Crystal record: NaV4Fe3O12 (R-3)

The starting structure is that of NaV4Mn3O12 (R-3), with Mn replaced by Fe.

Method
VASP relaxed the atoms and the lattice in PBE+U, with PBE PAW potentials (O, Na_pv, V_pv, Fe_pv), a 520 eV cutoff, Gaussian smearing of 0.05 eV, U = 3.25 eV on V d, U = 5.3 eV on Fe d and 4×4×4 k-points along the computed cell's own vectors. r2SCAN was run once at that geometry, with no U, from the same starting spins. The spins are collinear and spin–orbit coupling is left out, so no moment has an orbital part. An atom's moment is the part within a sphere round it, so the atoms' moments needn't add up to the cell's. In a test, such moments on V to Ni lay typically 0.2 to 0.4 μB from measured ordered moments. In a test, a search of spin orders like the one below ended with antiparallel spins for three in four known antiferromagnets, and with parallel ones for seven in eight ferromagnets.

Computing times, on virtual CPUs of a shared server
Method | k-points | Work | Runs | Total CPU time
PBE+U (VASP) | 4×4×4 | 1 cell of 20 atoms, relaxed | 5 | 3.6 h
r2SCAN (VASP) | 4×4×4 | 1 cell of 20 atoms, fixed geometry | 1 | 57 min
A total includes any relaxation, mostly from another method's geometry, and further runs for band edges, spin states, other properties or references, whose cells and meshes can differ.

The PBE+U formation energy is against the pure elements, each relaxed by the same method but with no U on V or Fe. It includes the fitted corrections of Wang et al. (2021) that the Materials Project uses: −0.687 eV for each O, −1.700 eV for each V and −2.256 eV for each Fe. In a test on known compounds, such values lay typically 0.05 eV per atom from measured enthalpies, and over 0.18 in one case of ten. It doesn't show whether the crystal is stable against other compounds.

Results
Net spin moment of the 20-atom cell: PBE+U gives 15.00 μB, r2SCAN gives 15.13 μB
Formation energy: PBE+U gives −2.127 eV/atom
Volume: PBE+U gives 10.40 Å³ per atom

In PBE+U the state given has parallel spins, and a gap at the computed k-points. Its spins started with sizes of 3 μB on V and 5 μB on Fe. The crystal was first relaxed from a start with parallel spins, and two other patterns of signs were then tried at that geometry. The first state is the one given. The nearest other had antiparallel spins that don't cancel, with a net moment of 9.00 μB for this cell, and lay 10 meV per atom of Fe or V above it. So small a difference leaves the true order open. The relaxation kept the symmetry of the atoms and their starting spins. Any distortions of under 0.02 Å were then averaged out.

Structure
The crystal is trigonal, R-3 (No. 148, hexagonal axes), with a = 10.502 Å, c = 6.532 Å. These and the sites are of the conventional cell, and the computed one has 20 atoms.

Element | Site | Position | Spin moment in PBE+U (μB) | Spin moment in r2SCAN (μB)
O | 18f | 0.1613, 0.0261, 0.3352 | 0.00 | 0.02
O | 18f | 0.2321, 0.2623, 0.0758 | −0.03 | −0.01
Na | 3a | 0, 0, 0 | 0.00 | 0.00
V | 3b | 0, 0, 1/2 | 0.35 | 0.54
V | 9d | 0, 1/2, 1/2 | 1.10 | 1.09
Fe | 9e | 0, 1/2, 0 | 3.71 | 3.57